Crystal record: MnFeGe2O6 (C2/c)

The starting structure is that of FeSiO3 (C2/c), with the Fe on one of its sites replaced by Mn, and Si replaced by Ge.

Method
VASP relaxed the atoms and the lattice in PBE+U, with PBE PAW potentials (O, Mn_pv, Fe_pv, Ge_d), a 520 eV cutoff, Gaussian smearing of 0.05 eV, U = 3.9 eV on Mn d, U = 5.3 eV on Fe d and 4×4×5 k-points along the computed cell's own vectors. r2SCAN was run once at that geometry, with no U, from the same starting spins. The spins are collinear and spin–orbit coupling is left out, so no moment has an orbital part. An atom's moment is the part within a sphere round it, so the atoms' moments needn't add up to the cell's. In a test, such moments on V to Ni lay typically 0.2 to 0.4 μB from measured ordered moments. In a test, a search of spin orders like the one below ended with antiparallel spins for three in four known antiferromagnets, and with parallel ones for seven in eight ferromagnets.

Computing times, on virtual CPUs of a shared Intel Xeon server
Method | k-points | Work | Runs | Total CPU time
PBE+U (VASP) | 4×4×5 | 1 cell of 20 atoms, relaxed | 6 | 3.3 h
r2SCAN (VASP) | 4×4×5 | 1 cell of 20 atoms, fixed geometry | 1 | 63 min
A total includes any relaxation, mostly from another method's geometry, and further runs for band edges, spin states, other properties or references, whose cells and meshes can differ.

The PBE+U formation energy is against the pure elements, each relaxed by the same method but with no U on Mn or Fe. It includes the fitted corrections of Wang et al. (2021) that the Materials Project uses: −0.687 eV for each O, −1.668 eV for each Mn and −2.256 eV for each Fe. In a test on known compounds, such values lay typically 0.05 eV per atom from measured enthalpies, and over 0.18 in one case of ten. It doesn't show whether the crystal is stable against other compounds.

Results
Property | Method and value
Net spin moment of the 20-atom cell | PBE+U gives 0.00 μB, r2SCAN gives 0.00 μB
Formation energy | PBE+U gives −2.017 eV/atom
Volume | PBE+U gives 12.21 Å³ per atom

In PBE+U the state given has antiparallel spins that cancel, and a gap at the computed k-points. Its spins started with sizes of 5 μB on Mn and 5 μB on Fe. The crystal was first relaxed from a start with parallel spins, and two other patterns of signs were then tried at that geometry. The lower lay 15 meV per atom of Fe or Mn below the first state, so it was relaxed in its turn and is the one given. The first had parallel spins, with a net moment of 18.00 μB for this cell. An order that wasn't tried may lie lower. The relaxation kept the symmetry of the atoms and their starting spins. Any distortions of under 0.02 Å were then averaged out.

Structure
The crystal is monoclinic (C2/c). Its 20-atom cell in POSCAR format:
MnFeGe2O6
1.0
4.9924 -4.7119 0.349
4.9924 4.7119 0.349
-1.4733 0 5.0856
O Mn Fe Ge
12 2 2 4
Direct
0.2921 0.4223 0.4171
0.5777 0.7079 0.0829
0.7079 0.5777 0.5829
0.4223 0.2921 0.9171
0.6202 0.1474 0.385
0.8526 0.3798 0.115
0.3798 0.8526 0.615
0.1474 0.6202 0.885
0.0276 0.2121 0.6437
0.7879 0.9724 0.8563
0.9724 0.7879 0.3563
0.2121 0.0276 0.1437
0.9052 0.0948 0.25
0.0948 0.9052 0.75
0.2729 0.7271 0.25
0.7271 0.2729 0.75
0.3916 0.2088 0.2195
0.7912 0.6084 0.2805
0.6084 0.7912 0.7805
0.2088 0.3916 0.7195

Spin moments in μB, in the same order of atoms:
PBE+U: 0.01 0.01 −0.01 −0.01 0.00 0.00 0.00 0.00 −0.02 −0.02 0.02 0.02 4.62 −4.62 3.75 −3.75 0.00 0.00 0.00 0.00
r2SCAN: 0.02 0.02 −0.02 −0.02 −0.02 −0.02 0.02 0.02 −0.02 −0.02 0.02 0.02 4.54 −4.54 3.64 −3.64 0.00 0.00 0.00 0.00